Computed properties of AuGaBrI3 (P1)

The starting structure is a calculated one from the Open Quantum Materials Database.

Method
The geometry is from rev-vdW-DF2 (VASP, 450 eV cutoff). Single-point runs followed with the hybrid HSE06+D3(BJ) (VASP). Values from the machine-learned potential PET-OMat-S+D3(BJ) follow a separate relaxation.

Computing times, on virtual CPUs of a shared Intel Xeon server
Method | k-points | One run
rev-vdW-DF2 (VASP) | 5×4×4 | 1.7 min on 4 CPUs
TASK (VASP) | 5×4×4 | 5.2 min on 1 CPU
r2SCAN+D3(BJ) (VASP) | 5×4×4 | 2.5 min on 4 CPUs
HSEsol (VASP) | 3×3×3 | 2.3 min on 16 CPUs
HSE06+D3(BJ) (VASP) | 3×3×3 | 3 min on 16 CPUs
PET-OMat-S+D3(BJ) | n/a | under 1 s on 1 CPU
One run is the wall time to compute the 6-atom cell from scratch, at fixed geometry with those k-points, plus any analysis of its bands, orbitals and charges, which differs between methods. Semilocal runs correct the energies, forces and stresses of HSEsol (VASP) and HSE06+D3(BJ) (VASP) for a coarse k-mesh, and a single run's time leaves them out.

Spin-orbit coupling is left out of the properties listed below, though the crystal holds I. The formation energy's elemental references include the Br2 molecule and the I2 molecule. The HSE06+D3(BJ) k-mesh is coarse, which can put its gap about 0.05 eV off.

Structure
The crystal is triclinic (P1). Its primitive cell in extended XYZ format, in Å:
6
Lattice="5.9553 -0.0984 -0.0135 -0.1413 6.3606 -0.0388 -2.8303 -3.0245 5.8331" pbc="T T T"
Ga 3.428 0.34 3.322
Br 2.1 1.7 1.939
I -0.904 1.936 4.741
I 1.843 -0.914 4.993
I 4.656 4.909 2.014
Au 0.038 0.045 0.003

Stability
At 0 K, r2SCAN+D3(BJ) in the program VASP finds no imaginary vibration at the zone centre.

Properties
Property | rev-vdW-DF2 | HSE06+D3(BJ) | PET-OMat-S+D3(BJ)
Band gap (eV) | 1.85 | 2.98 | n/a
Formation energy (eV/atom) | −0.623 | n/a | −0.635
Volume per atom (Å³) | 36.65 | n/a | 36.21
Bulk modulus (GPa) | n/a | n/a | 12
Harmonic-mean electron mass (m_e) | 0.360 | 0.406 | n/a

In rev-vdW-DF2 the gap is direct; the valence edge is mainly I p and Au d. TASK in the program VASP disagrees on the harmonic-mean electron mass, giving 1.179 m_e.